Cu4Hg2Si2S4TeSe3 (P1)

Cu4Hg2Si2S4TeSe3 was built from Cu2HgSiS2Se2 (C2) by replacing 25% of the Se by Te in an ordered pattern.

Method
HSE06: hybrid DFT (VASP), gave the structure
r2SCAN: meta-GGA DFT (VASP), relaxed for itself
PET-OMat-S: machine-learned potential, relaxed for itself

Computing times, on virtual CPUs of a shared Intel Xeon server
Method | k-points | One run
HSE06 (VASP) | 2×2×2 | 6.5 min on 16 CPUs
r2SCAN (VASP) | 4×4×4 | 5.4 min on 16 CPUs
PET-OMat-S | n/a | under 1 s on 1 CPU
One run is the wall time to compute the 16-atom cell from scratch, at fixed geometry with those k-points, plus any analysis of its bands, orbitals and charges, which differs between methods. Semilocal runs correct the energies, forces and stresses of HSE06 (VASP) for a coarse k-mesh, and a single run's time leaves them out.

Spin-orbit coupling is left out of the properties listed below, though the crystal holds Hg and Te. The formation energy's elemental references include the S8 molecule. The HSE06 k-mesh is coarse, which can put its gap about 0.1 eV off.

Structure
The crystal is triclinic (P1). Its primitive cell in fractional coordinates:
a, b, c = 6.692, 6.757, 8.03 Å; α, β, γ = 89.13°, 89.21°, 72.86°
Si 0.7391 0.2565 0.2433
Si 0.2354 0.7548 0.7298
S 0.8695 0.3721 0.0293
S 0.3712 0.875 0.5239
S 0.4032 0.3485 0.2533
S 0.9008 0.845 0.7423
Cu 0.232 0.2859 0.0202
Cu 0.7346 0.7585 0.5142
Cu 0.7888 0.7274 0.9896
Cu 0.2616 0.2321 0.4881
Te 0.3905 0.8938 0.9652
Se 0.8788 0.382 0.4644
Se 0.3283 0.4004 0.7449
Se 0.8316 0.9007 0.2511
Hg 0.7459 0.252 0.7495
Hg 0.249 0.7549 0.2511

Stability
At 0 K, PET-OMat-S finds no imaginary vibration in a supercell of 64 atoms. Its HSE06 energy of mixing from Cu2HgSiS2Se2 and Cu2HgSiS2Te2 in the C2 structure is +5 meV/atom.

Properties
Method | Band gap (eV) | Formation energy (eV/atom) | Volume per atom (Å³) | Bulk modulus (GPa)
HSE06 | 1.08 | −0.431 | 21.68 | n/a
r2SCAN | 0.28 | −0.386 | 21.45 | n/a
PET-OMat-S | n/a | −0.302 | 21.96 | 62

In HSE06 the gap is direct in this ordered cell.